Relaxed structures: FeSe

Biaxial strain was applied to FeSe in the (001) plane. Positive strain is tensile. The atoms and the rest of the lattice relaxed, so that the only stress is the imposed one.

FeSe (Cmme), +0.5% biaxial strain in the (001) plane, spin-polarized, relaxed in rev-vdW-DF2 (VASP):
{"group": "Cmme", "cell": {"a": 5.112, "b": 5.205, "c": 5.542}, "sites": [["Fe", "4a", 0.25, 0, 0], ["Se", "4g", 0, 0.25, 0.738]]}

FeSe (Cmme), +1% biaxial strain in the (001) plane, spin-polarized, relaxed in rev-vdW-DF2 (VASP):
{"group": "Cmme", "cell": {"a": 5.137, "b": 5.231, "c": 5.514}, "sites": [["Fe", "4a", 0.25, 0, 0], ["Se", "4g", 0, 0.25, 0.7384]]}

FeSe (Cmme), +1.5% biaxial strain in the (001) plane, spin-polarized, relaxed in rev-vdW-DF2 (VASP):
{"group": "Cmme", "cell": {"a": 5.162, "b": 5.257, "c": 5.485}, "sites": [["Fe", "4a", 0.25, 0, 0], ["Se", "4g", 0, 0.25, 0.7387]]}

FeSe (Cmme), +1.5% biaxial strain in the (001) plane, other dimensions held, spin-polarized, relaxed in rev-vdW-DF2 (VASP):
{"group": "Cmme", "cell": {"a": 5.162, "b": 5.257, "c": 5.569}, "sites": [["Fe", "4a", 0.25, 0, 0], ["Se", "4g", 0, 0.25, 0.7418]]}
